Relaxed structures: Ni5Si2

In Ni5Si2, one Ni atom in 20 (11-fold site) was replaced by Ag, Pt or Au. All runs used one cell of 28 atoms, in which the atoms and the lattice relaxed.

Ni5Si2 (P2/m), relaxed in r2SCAN:
{"group": "P2/m", "cell": {"a": 5.655, "b": 4.867, "c": 6.19, "beta": 117.17}, "sites": [["Ni", "2i", 0, 0.25, 0], ["Ni", "2m", 0.4323, 0, 0.1865], ["Ni", "2n", 0.2459, 0.5, 0.8135], ["Ni", "4o", 0.229, 0.25, 0.458], ["Si", "2m", 0.1496, 0, 0.7661], ["Si", "2n", 0.3835, 0.5, 0.234]]}

Ni5Si2 (P2/m), relaxed in PBEsol:
{"group": "P2/m", "cell": {"a": 5.643, "b": 4.863, "c": 6.18, "beta": 117.15}, "sites": [["Ni", "2i", 0, 0.25, 0], ["Ni", "2m", 0.4313, 0, 0.1883], ["Ni", "2n", 0.2431, 0.5, 0.8118], ["Ni", "4o", 0.2288, 0.25, 0.4578], ["Si", "2m", 0.1511, 0, 0.767], ["Si", "2n", 0.3841, 0.5, 0.2331]]}

Ni5Si2 (P2/m), relaxed in HSE06:
{"group": "P2/m", "cell": {"a": 5.644, "b": 4.84, "c": 6.216, "beta": 116.96}, "sites": [["Ni", "2i", 0, 0.25, 0], ["Ni", "2m", 0.4379, 0, 0.1842], ["Ni", "2n", 0.2542, 0.5, 0.8161], ["Ni", "4o", 0.2275, 0.25, 0.4557], ["Si", "2m", 0.147, 0, 0.7685], ["Si", "2n", 0.3784, 0.5, 0.232]]}

Ni5Si2 (P2/m), relaxed in HISS:
{"group": "P2/m", "cell": {"a": 5.611, "b": 4.807, "c": 6.192, "beta": 116.91}, "sites": [["Ni", "2i", 0, 0.25, 0], ["Ni", "2m", 0.4393, 0, 0.1829], ["Ni", "2n", 0.2569, 0.5, 0.8173], ["Ni", "4o", 0.2272, 0.25, 0.4551], ["Si", "2m", 0.1456, 0, 0.7685], ["Si", "2n", 0.377, 0.5, 0.2319]]}

Ag substituting for Ni (11-fold site) in Ni5Si2 (P2/m), 1 in 20, relaxed in r2SCAN:
28
Lattice="-2.8918 -5.5793 0 -5.6948 -0.0455 -4.9068 5.6948 0.0455 -4.9068" pbc="T T T"
Ni -2.887 -5.551 -8.588
Ni -2.86 -3.006 -8.574
Ni -0.042 -2.595 -8.583
Ni -0.951 -4.571 -7.36
Si -4.396 -4.269 -7.36
Si 1.384 -1.32 -7.36
Ni -1.934 -1.013 -7.36
Ni -2.887 -5.551 -6.132
Ni -2.86 -3.006 -6.146
Ni 2.655 -3.038 -6.073
Ni -5.561 -2.567 -6.095
Ni -0.042 -2.595 -6.137
Si -1.494 -1.323 -4.998
Ni -4.843 -4.601 -4.928
Ni 0.851 -4.555 -4.886
Si -7.073 -4.285 -4.928
Si -1.378 -4.239 -4.886
Ni -3.743 -1.035 -4.88
Ni 1.951 -0.989 -4.933
Si 4.201 -1.278 -4.816
Ni -2.87 -5.558 -3.695
Ni -3.04 -3.084 -3.741
Ni 0.134 -2.522 -3.718
Ni -0.964 -4.438 -2.453
Si -4.412 -4.282 -2.453
Ag -1.868 -1.228 -2.453
Si 1.533 -1.212 -2.453
Ni -2.87 -5.558 -1.212

Ag substituting for Ni (11-fold site) in Ni5Si2 (P2/m), 1 in 20, relaxed in PBEsol:
28
Lattice="-2.8855 -5.5677 0 -5.6829 -0.0451 -4.8994 5.6829 0.0451 -4.8994" pbc="T T T"
Ni -2.883 -5.538 -8.576
Ni -2.852 -2.998 -8.562
Ni -0.043 -2.589 -8.57
Ni -0.961 -4.554 -7.349
Si -4.394 -4.264 -7.349
Si 1.389 -1.313 -7.349
Ni -1.914 -1.021 -7.349
Ni -2.883 -5.538 -6.122
Ni -2.852 -2.998 -6.136
Ni 2.645 -3.036 -6.068
Ni -5.542 -2.56 -6.087
Ni -0.043 -2.589 -6.128
Si -1.495 -1.318 -4.985
Ni -4.826 -4.585 -4.917
Ni 0.857 -4.54 -4.882
Si -7.054 -4.278 -4.923
Si -1.371 -4.233 -4.876
Ni -3.744 -1.039 -4.868
Ni 1.939 -0.994 -4.931
Si 4.187 -1.273 -4.814
Ni -2.864 -5.549 -3.688
Ni -3.037 -3.081 -3.731
Ni 0.141 -2.515 -3.712
Ni -0.978 -4.409 -2.45
Si -4.413 -4.287 -2.45
Ag -1.858 -1.235 -2.45
Si 1.543 -1.2 -2.45
Ni -2.864 -5.549 -1.211

Ag substituting for Ni (11-fold site) in Ni5Si2 (P2/m), 1 in 20, relaxed in HSE06:
28
Lattice="-2.8931 -5.6275 0 -5.6816 -0.054 -4.8755 5.6816 0.054 -4.8755" pbc="T T T"
Ni -2.885 -5.597 -8.531
Ni -2.846 -3.05 -8.519
Ni -0.045 -2.605 -8.527
Ni -0.905 -4.632 -7.313
Si -4.374 -4.31 -7.313
Si 1.35 -1.317 -7.313
Ni -1.978 -1.001 -7.313
Ni -2.885 -5.597 -6.095
Ni -2.846 -3.05 -6.107
Ni -5.554 -2.577 -6.064
Ni -0.045 -2.605 -6.1
Ni 2.641 -3.072 -6.042
Si -1.464 -1.316 -4.98
Ni -4.88 -4.651 -4.913
Si -7.087 -4.347 -4.899
Si -1.405 -4.293 -4.852
Ni -3.694 -1.04 -4.854
Ni 1.988 -0.986 -4.897
Ni 0.802 -4.597 -4.838
Si 4.217 -1.262 -4.771
Ni -2.882 -5.609 -3.672
Ni -3.04 -3.126 -3.709
Ni 0.127 -2.523 -3.687
Ni -0.935 -4.494 -2.438
Si -4.384 -4.332 -2.438
Ag -1.897 -1.232 -2.438
Si 1.5 -1.21 -2.438
Ni -2.882 -5.609 -1.204

Ag substituting for Ni (11-fold site) in Ni5Si2 (P2/m), 1 in 20, relaxed in HISS:
28
Lattice="-2.8759 -5.6119 0 -5.6464 -0.0546 -4.8446 5.6464 0.0546 -4.8446" pbc="T T T"
Ni -2.867 -5.583 -8.477
Ni -2.831 -3.05 -8.465
Ni -0.043 -2.593 -8.473
Ni -0.886 -4.624 -7.267
Si -4.342 -4.3 -7.267
Si 1.332 -1.311 -7.267
Ni -1.979 -0.996 -7.267
Ni -2.867 -5.583 -6.057
Ni -2.831 -3.05 -6.069
Ni -0.043 -2.593 -6.061
Ni 2.633 -3.062 -6.005
Ni -5.529 -2.568 -6.027
Si -1.449 -1.311 -4.954
Ni -4.859 -4.641 -4.885
Si -7.049 -4.338 -4.866
Ni 1.985 -0.98 -4.861
Ni 0.788 -4.586 -4.805
Si -1.403 -4.284 -4.823
Ni -3.661 -1.035 -4.829
Si 4.198 -1.257 -4.735
Ni -3.013 -3.117 -3.685
Ni 0.118 -2.513 -3.662
Ni -2.867 -5.592 -3.649
Ni -0.919 -4.494 -2.422
Si -4.346 -4.312 -2.422
Ag -1.894 -1.216 -2.422
Si 1.479 -1.21 -2.422
Ni -2.867 -5.592 -1.196

Pt substituting for Ni (11-fold site) in Ni5Si2 (P2/m), 1 in 20, relaxed in r2SCAN:
28
Lattice="-2.8889 -5.5651 0 -5.7029 -0.038 -4.8802 5.7029 0.038 -4.8802" pbc="T T T"
Ni -2.888 -5.552 -8.55
Ni -2.858 -3.008 -8.534
Ni -0.019 -2.568 -8.546
Ni -0.992 -4.496 -7.32
Si -4.385 -4.269 -7.32
Si 1.412 -1.285 -7.32
Ni -1.923 -1.028 -7.32
Ni -2.888 -5.552 -6.091
Ni 2.679 -3.054 -6.068
Ni -2.858 -3.008 -6.107
Ni -0.019 -2.568 -6.095
Ni -4.837 -4.573 -4.913
Si -7.072 -4.272 -4.902
Si -1.369 -4.234 -4.859
Si -1.496 -1.326 -4.912
Ni -3.74 -1.038 -4.868
Ni 1.963 -1 -4.892
Ni 0.866 -4.535 -4.847
Si 4.207 -1.288 -4.849
Ni -2.852 -5.551 -3.67
Ni -3.024 -3.092 -3.693
Ni 0.102 -2.52 -3.668
Ni -0.937 -4.459 -2.44
Si -4.445 -4.298 -2.44
Si 1.554 -1.233 -2.44
Pt -1.95 -1.128 -2.44
Ni -2.852 -5.551 -1.21
Ni 0.102 -2.52 -1.212

Pt substituting for Ni (11-fold site) in Ni5Si2 (P2/m), 1 in 20, relaxed in PBEsol:
28
Lattice="-2.8827 -5.5547 0 -5.6894 -0.0385 -4.8761 5.6894 0.0385 -4.8761" pbc="T T T"
Ni -2.883 -5.54 -8.541
Ni -2.853 -3.001 -8.527
Ni -0.021 -2.564 -8.538
Ni -0.996 -4.488 -7.314
Si -4.385 -4.264 -7.314
Si 1.414 -1.281 -7.314
Ni -1.907 -1.035 -7.314
Ni -2.883 -5.54 -6.087
Ni -2.853 -3.001 -6.101
Ni 2.673 -3.049 -6.064
Ni -5.583 -2.552 -6.086
Ni -0.021 -2.564 -6.09
Ni -4.818 -4.559 -4.906
Si -7.051 -4.267 -4.896
Si -1.361 -4.229 -4.857
Si -1.498 -1.321 -4.909
Ni -3.74 -1.043 -4.857
Ni 1.949 -1.004 -4.895
Ni 0.872 -4.52 -4.846
Si 4.192 -1.282 -4.843
Ni -2.845 -5.542 -3.667
Ni -3.017 -3.087 -3.689
Ni 0.106 -2.513 -3.666
Ni -0.954 -4.429 -2.438
Si -4.44 -4.298 -2.438
Si 1.558 -1.22 -2.438
Pt -1.932 -1.14 -2.438
Ni -2.845 -5.542 -1.209

Pt substituting for Ni (11-fold site) in Ni5Si2 (P2/m), 1 in 20, relaxed in HSE06:
28
Lattice="-2.8883 -5.6012 0 -5.6918 -0.0434 -4.851 5.6918 0.0434 -4.851" pbc="T T T"
Ni -2.889 -5.583 -8.497
Ni -2.849 -3.043 -8.483
Ni -0.02 -2.564 -8.492
Ni -0.947 -4.542 -7.276
Si -4.366 -4.3 -7.276
Si 1.389 -1.273 -7.276
Ni -1.964 -1.013 -7.276
Ni -2.889 -5.583 -6.056
Ni -2.849 -3.043 -6.07
Ni -0.02 -2.564 -6.061
Ni 2.665 -3.086 -6.039
Ni -4.872 -4.614 -4.883
Si -7.086 -4.319 -4.874
Si -1.469 -1.32 -4.885
Ni 1.998 -0.994 -4.859
Ni 0.82 -4.571 -4.819
Si -1.395 -4.275 -4.828
Si 4.222 -1.277 -4.817
Ni -3.694 -1.038 -4.843
Ni -3.027 -3.129 -3.663
Ni -2.858 -5.593 -3.649
Ni 0.106 -2.523 -3.644
Ni -0.91 -4.496 -2.425
Si -4.419 -4.351 -2.425
Si 1.526 -1.226 -2.425
Pt -1.971 -1.143 -2.425
Ni -2.858 -5.593 -1.202
Ni 0.106 -2.523 -1.207

Pt substituting for Ni (11-fold site) in Ni5Si2 (P2/m), 1 in 20, relaxed in HISS:
28
Lattice="-2.8721 -5.5844 0 -5.6581 -0.0441 -4.8192 5.6581 0.0441 -4.8192" pbc="T T T"
Ni -2.874 -5.565 -8.441
Ni -2.832 -3.038 -8.427
Ni -0.021 -2.551 -8.435
Ni -0.93 -4.534 -7.229
Si -4.335 -4.286 -7.229
Si 1.373 -1.265 -7.229
Ni -1.965 -1.002 -7.229
Ni -2.874 -5.565 -6.016
Ni 2.653 -3.077 -6.001
Ni -2.832 -3.038 -6.031
Ni -0.021 -2.551 -6.022
Si -1.454 -1.316 -4.853
Ni -4.854 -4.605 -4.848
Ni 0.804 -4.561 -4.791
Si -7.052 -4.309 -4.843
Si -1.394 -4.265 -4.796
Si 4.204 -1.272 -4.785
Ni -3.664 -1.032 -4.813
Ni 1.995 -0.988 -4.826
Ni -2.843 -5.577 -3.626
Ni -3.006 -3.121 -3.637
Ni 0.105 -2.514 -3.62
Ni -0.895 -4.491 -2.41
Si -4.385 -4.337 -2.41
Si 1.508 -1.223 -2.41
Pt -1.968 -1.132 -2.41
Ni -2.843 -5.577 -1.193
Ni 0.105 -2.514 -1.199

Au substituting for Ni (11-fold site) in Ni5Si2 (P2/m), 1 in 20, relaxed in r2SCAN:
28
Lattice="-2.8948 -5.5891 0 -5.6984 -0.0466 -4.9049 5.6984 0.0466 -4.9049" pbc="T T T"
Ni -2.879 -5.566 -8.59
Ni -2.844 -3.012 -8.57
Ni -0.042 -2.603 -8.585
Ni -0.97 -4.558 -7.357
Si -4.381 -4.274 -7.357
Si 1.376 -1.317 -7.357
Ni -1.926 -1.009 -7.357
Ni -2.879 -5.566 -6.125
Ni 2.626 -3.055 -6.07
Ni -2.844 -3.012 -6.145
Ni -5.563 -2.564 -6.106
Ni -0.042 -2.603 -6.129
Ni -4.847 -4.601 -4.964
Si -1.491 -1.319 -4.991
Si -7.08 -4.295 -4.937
Si -1.382 -4.248 -4.873
Ni -3.74 -1.037 -4.907
Ni 1.959 -0.99 -4.903
Ni 0.852 -4.554 -4.846
Si 4.208 -1.273 -4.819
Ni -2.879 -5.566 -3.69
Ni -3.072 -3.102 -3.74
Ni 0.136 -2.518 -3.703
Ni -0.947 -4.461 -2.452
Si -4.438 -4.307 -2.452
Au -1.897 -1.237 -2.452
Si 1.548 -1.212 -2.452
Ni -2.879 -5.566 -1.215

Au substituting for Ni (11-fold site) in Ni5Si2 (P2/m), 1 in 20, relaxed in PBEsol:
28
Lattice="-2.8876 -5.5776 0 -5.685 -0.0461 -4.9002 5.685 0.0461 -4.9002" pbc="T T T"
Ni -2.876 -5.551 -8.581
Ni -2.84 -3.003 -8.563
Ni -0.04 -2.596 -8.577
Ni -0.979 -4.542 -7.35
Si -4.382 -4.269 -7.35
Si 1.382 -1.308 -7.35
Ni -1.906 -1.019 -7.35
Ni -2.876 -5.551 -6.119
Ni 2.621 -3.054 -6.069
Ni -2.84 -3.003 -6.137
Ni -5.542 -2.559 -6.1
Ni -0.04 -2.596 -6.124
Si -1.493 -1.315 -4.985
Ni -4.828 -4.586 -4.949
Ni 0.857 -4.54 -4.851
Si -7.059 -4.288 -4.931
Si -1.374 -4.242 -4.87
Ni -3.741 -1.042 -4.889
Ni 1.944 -0.996 -4.911
Si 4.192 -1.269 -4.816
Ni -2.87 -5.558 -3.686
Ni -3.064 -3.1 -3.732
Ni 0.143 -2.513 -3.701
Ni -0.965 -4.427 -2.45
Si -4.435 -4.312 -2.45
Au -1.88 -1.248 -2.45
Si 1.555 -1.199 -2.45
Ni -2.87 -5.558 -1.214

Au substituting for Ni (11-fold site) in Ni5Si2 (P2/m), 1 in 20, relaxed in HSE06:
28
Lattice="-2.8945 -5.6352 0 -5.6849 -0.0537 -4.8721 5.6849 0.0537 -4.8721" pbc="T T T"
Ni -2.881 -5.607 -8.53
Ni -2.838 -3.056 -8.514
Ni -0.043 -2.607 -8.525
Ni -0.922 -4.616 -7.308
Si -4.365 -4.316 -7.308
Si 1.345 -1.31 -7.308
Ni -1.967 -1.003 -7.308
Ni -2.881 -5.607 -6.086
Ni -2.838 -3.056 -6.102
Ni -5.557 -2.575 -6.072
Ni -0.043 -2.607 -6.091
Ni 2.623 -3.091 -6.04
Si -1.462 -1.314 -4.969
Ni -4.88 -4.648 -4.931
Si -7.092 -4.354 -4.904
Ni -3.689 -1.041 -4.871
Ni 1.996 -0.988 -4.873
Ni 0.805 -4.594 -4.813
Si -1.407 -4.3 -4.84
Si 4.223 -1.261 -4.775
Ni -2.885 -5.617 -3.666
Ni -3.061 -3.144 -3.704
Ni 0.128 -2.522 -3.673
Ni -0.922 -4.511 -2.436
Si -4.406 -4.354 -2.436
Au -1.925 -1.236 -2.436
Si 1.516 -1.211 -2.436
Ni -2.885 -5.617 -1.206

Au substituting for Ni (11-fold site) in Ni5Si2 (P2/m), 1 in 20, relaxed in HISS:
28
Lattice="-2.8768 -5.6221 0 -5.6478 -0.0548 -4.8388 5.6478 0.0548 -4.8388" pbc="T T T"
Ni -2.864 -5.595 -8.471
Ni -2.823 -3.058 -8.456
Ni -0.041 -2.595 -8.466
Ni -0.901 -4.611 -7.258
Si -4.334 -4.31 -7.258
Si 1.324 -1.303 -7.258
Ni -1.968 -0.999 -7.258
Ni -2.823 -3.058 -6.061
Ni -0.041 -2.595 -6.05
Ni -2.864 -5.595 -6.045
Ni 2.616 -3.083 -6.002
Ni -5.528 -2.568 -6.032
Ni -4.859 -4.639 -4.896
Si -7.054 -4.349 -4.869
Si -1.444 -1.309 -4.938
Ni 0.789 -4.585 -4.781
Si -1.406 -4.295 -4.809
Ni -3.653 -1.038 -4.839
Ni 1.994 -0.983 -4.839
Si 4.204 -1.255 -4.739
Ni -3.032 -3.138 -3.676
Ni -2.869 -5.605 -3.642
Ni 0.12 -2.513 -3.646
Ni -0.909 -4.508 -2.419
Si -4.366 -4.337 -2.419
Au -1.926 -1.216 -2.419
Si 1.495 -1.209 -2.419
Ni -2.869 -5.605 -1.197
